Crystal record: Na6Li2HfO6 (P1)

Na6Li2HfO6 was derived from Li8SnO6 (R-3) by replacing Sn by Hf, then replacing 75% of the Li by Na in an ordered pattern.

VASP relaxed the cell in PBEsol, with PBE PAW potentials (Li_sv, O, Na_pv, Hf_pv), a 520 eV cutoff, Gaussian smearing of 0.02 eV. A copy was also relaxed with the machine-learned potential SevenNet-0.

Computing times, on virtual CPUs of a shared server
Method | k-points | One run
PBEsol (VASP) | 6×6×6 | 3.6 min on 12 CPUs
SevenNet-0 | n/a | under 1 s on 1 CPU
One run is the wall time to compute the 15-atom cell from scratch, at fixed geometry with those k-points, plus any analysis of its bands, orbitals and charges, which differs between methods.

The crystal is triclinic, P1 (No. 1), with a = 5.844 Å, b = 5.916 Å, c = 6.778 Å, α = 92.0°, β = 114.3°, γ = 117.8°. Its sites are Li (0.558, 0.092, 0.291), (0.182, 0.459, 0.263); Na (0.852, 0.757, 0.357), (0.421, 0.887, 0.631), (0.729, 0.485, 0.638), (0.137, 0.258, 0.637), (0.658, 0.333, 0.008), (0.327, 0.670, 0.989); O (0.144, 0.920, 0.790), (0.186, 0.790, 0.237), (0.438, 0.347, 0.241), (0.871, 0.115, 0.242), (0.891, 0.235, 0.830), (0.598, 0.654, 0.837); Hf (0.007, 0.998, 0.009). Hf has 6 O at 2.05 to 2.26 Å.

At 0 K, SevenNet-0 finds no imaginary vibration at the zone centre.

Property | PBEsol | SevenNet-0
Band gap (eV) | 2.92 | n/a
Formation energy (eV/atom) | −1.906 | −1.883
Volume per atom (Å³) | 12.08 | 12.50
Bulk modulus (GPa) | n/a | 61
Harmonic-mean electron mass (m_e) | 0.429 | n/a

In PBEsol the gap is indirect; the valence edge is mainly O p; the conduction edge is mainly Na s and O s. Local-orbital PBE in the program CP2K has no result, as its relaxation didn't settle in 14 steps.